Computed properties of AuNiZn2 (Fm-3m)

This crystal was built from TiPdZn2 (Fm-3m) by replacing Pd by Ni, then replacing Ti by Au.

The geometry is from PBEsol (VASP, 520 eV cutoff) under symmetry constraints. Values from the machine-learned potential MACE-MPA-0 and PW91 (GPAW) follow a separate relaxation.

Computing times, on virtual CPUs of a shared server
Method | k-points | One run
PBEsol (VASP) | 12×12×12 | not given
PW91 (GPAW) | 12×12×12 | 2.8 min on 2 CPUs
r2SCAN (GPAW) | 12×12×12 | 7.2 min on 2 CPUs
MACE-MPA-0 | n/a | under 1 s on 1 CPU
One run is the wall time to compute the 4-atom cell from scratch, at fixed geometry with those k-points, plus any analysis of its bands, orbitals and charges, which differs between methods.

A machine-learned potential finds that this structure, once disturbed, distorts and gains at least 29 meV per atom. The density of states is a broadened average over interpolated bands, and can be 20% or more from the value at the Fermi level itself. The properties listed below are for a state with no moment on Ni. The Fermi velocity is from interpolated bands, which at times puts it 10 to 20% too low.

The crystal is cubic (Fm-3m). Its primitive cell in extended XYZ format, in Å:
4
Lattice="2.1206 2.999 -2.1206 2.1206 2.999 2.1206 4.2412 0 0" pbc="T T T"
Au 0 0 0
Zn 2.121 1.499 0
Zn 6.362 4.498 0
Ni 4.241 2.999 0

Formation energy (eV/atom): PBEsol gives −0.196, MACE-MPA-0 gives −0.185, PW91 gives −0.178
Volume per atom (Å³): PBEsol gives 13.49, MACE-MPA-0 gives 14.22, PW91 gives 14.20
Density of states at E_F (states/eV per atom): PBEsol gives 0.42, PW91 gives 0.44
Highest phonon at Γ (cm⁻¹): PBEsol gives 189, MACE-MPA-0 gives 165
Mean Fermi velocity (10⁵ m/s): PBEsol gives 8.3, PW91 gives 8.1

It has no band gap in PBEsol.

At 0 K, PBEsol finds it unstable against strain, though PBEsol in the program Quantum ESPRESSO finds no imaginary vibration at the zone centre.